Relaxed structures: GeSeTe

In GeSeTe, a fraction x of the Ge atoms was replaced by Sn. Every composition used one cell of 6 atoms with 2 of these sites, and the atoms and the lattice relaxed.

GeSeTe (I212121), relaxed in PBEsol+D3 (SIESTA) (doubtful: it relaxed to a cell whose proportions differ from the given one's by over 8%):
{"group": "I2_12_12_1", "cell": {"a": 5.661, "b": 5.825, "c": 10.537}, "sites": [["Ge", "4c", 0, 0.25, 0.379], ["Se", "4b", 0.25, 0.009, 0], ["Te", "4a", 0.2012, 0.5, 0.75]]}

SnSeTe (C2), relaxed in PBEsol (GPAW):
{"group": "C2", "cell": {"a": 13.156, "b": 6.274, "c": 4.725, "beta": 108.98}, "sites": [["Se", "2a", 0, 0.9476, 0], ["Se", "2b", 0, 0.4677, 0.5], ["Sn", "4c", 0.131, 0.2202, 0.9035], ["Te", "4c", 0.2019, 0.5722, 0.3012]]}

SnSeTe (C2), relaxed in PBEsol+D3 (SIESTA):
{"group": "C2", "cell": {"a": 13.421, "b": 6.253, "c": 4.532, "beta": 108.8}, "sites": [["Se", "2a", 0, 0.9324, 0], ["Se", "2b", 0, 0.4694, 0.5], ["Sn", "4c", 0.1313, 0.2141, 0.9145], ["Te", "4c", 0.2021, 0.585, 0.3098]]}
